Relaxed structures: In4AsP3

One point defect at a time was put into In4AsP3: In-on-As antisite; P vacancy. The perfect cell has 32 atoms. Its lattice was held, and the atoms relaxed.

A neutral In-on-As antisite in In4AsP3 (P-43m), 32-atom cell, spin-polarized, relaxed in r2SCAN (VASP):
{"group": "I-43m", "cell": {"a": 11.91}, "sites": [["As", "6b", 0, 0, 0.5], ["In", "2a", 0, 0, 0], ["In", "8c", 0.1331, 0.1331, 0.1331], ["In", "24g", 0.1257, 0.1257, 0.6275], ["P", "24g", 0, 0.2523, 0.7477]]}

A neutral In-on-As antisite in In4AsP3 (P-43m), 32-atom cell, spin-polarized, relaxed in PBEsol (VASP) (doubtful):
{"group": "I-43m", "cell": {"a": 11.861}, "sites": [["As", "6b", 0, 0, 0.5], ["In", "2a", 0, 0, 0], ["In", "8c", 0.1322, 0.1322, 0.1322], ["In", "24g", 0.1258, 0.1258, 0.6278], ["P", "24g", 0.0001, 0.2521, 0.2521]]}

A neutral P vacancy in In4AsP3 (P-43m), 32-atom cell, spin-polarized, relaxed in r2SCAN (VASP):
{"group": "I-42m", "cell": {"a": 11.91, "c": 11.91}, "sites": [["As", "8i", 0.235, 0.235, 0.9957], ["In", "8i", 0.101, 0.101, 0.8662], ["In", "8i", 0.1296, 0.1296, 0.3793], ["In", "16j", 0.1219, 0.3728, 0.1262], ["P", "2b", 0, 0, 0.5], ["P", "4c", 0, 0.5, 0], ["P", "16j", 0.001, 0.2496, 0.2552]]}

A neutral P vacancy in In4AsP3 (P-43m), 32-atom cell, spin-polarized, relaxed in PBEsol (VASP) (doubtful):
{"group": "I-42m", "cell": {"a": 11.861, "c": 11.861}, "sites": [["As", "8i", 0.2334, 0.2334, 0.9947], ["In", "8i", 0.0983, 0.0983, 0.8661], ["In", "8i", 0.13, 0.13, 0.3797], ["In", "16j", 0.1218, 0.3723, 0.1262], ["P", "2b", 0, 0, 0.5], ["P", "4c", 0, 0.5, 0], ["P", "16j", 0.0008, 0.2495, 0.2555]]}
